Crystal record: Hf2GeSi3N8 (Cm)

This crystal was modelled from Ge3Si3N8 (Imm2; itself made from Si3N4 by substitution) by replacing 66.7% of the Ge by Hf in an ordered pattern.

How was it computed?
Structure relaxed by PBE in the program GPAW. Relaxed separately: the machine-learned potential PET-OMat-S.

Computing times, on virtual CPUs of a shared server
Method | k-points | One run
PBE (GPAW) | 7×7×7 | 7 min on 8 CPUs
PET-OMat-S | n/a | under 1 s on 1 CPU
One run is the wall time to compute the 14-atom cell from scratch, at fixed geometry with those k-points, plus any analysis of its bands, orbitals and charges, which differs between methods.

Where are the atoms?
data_Hf2GeSi3N8
_symmetry_space_group_name_H-M 'Cm'
_symmetry_Int_Tables_number 8
_cell_length_a 10.165
_cell_length_b 5.853
_cell_length_c 6.192
_cell_angle_alpha 90
_cell_angle_beta 124.08
_cell_angle_gamma 90
loop_
_atom_site_label
_atom_site_fract_x
_atom_site_fract_y
_atom_site_fract_z
N1 0.8621 0 0.5639
N2 0.1154 0.2475 0.6126
N3 0.3703 0 0.6245
N4 0.1499 0.2603 0.1619
N5 0.8785 0 0.1646
N6 0.3953 0 0.207
Si1 0.3736 0.2598 0.3666
Si2 0.2236 0 0.6806
Ge1 0.6264 0 0.3724
Hf1 0.6199 0 0.8705
Hf2 0.9959 0 0.9842

What is known of its stability?
At 0 K, PET-OMat-S finds it unstable against strain.

What does the calculation predict?
Method | Band gap (eV) | Formation energy (eV/atom) | Volume per atom (Å³) | Harmonic-mean electron mass (m_e)
PBE | 1.97 | −0.704 | 10.90 | 0.291
PET-OMat-S | n/a | −0.832 | 10.77 | n/a

In PBE the gap is indirect; the valence edge is mainly N p. In Quantum ESPRESSO, PBE gives a formation energy of −0.767 eV/atom. Local-orbital LDA in the program SIESTA disagrees on the formation energy, giving −1.357 eV/atom.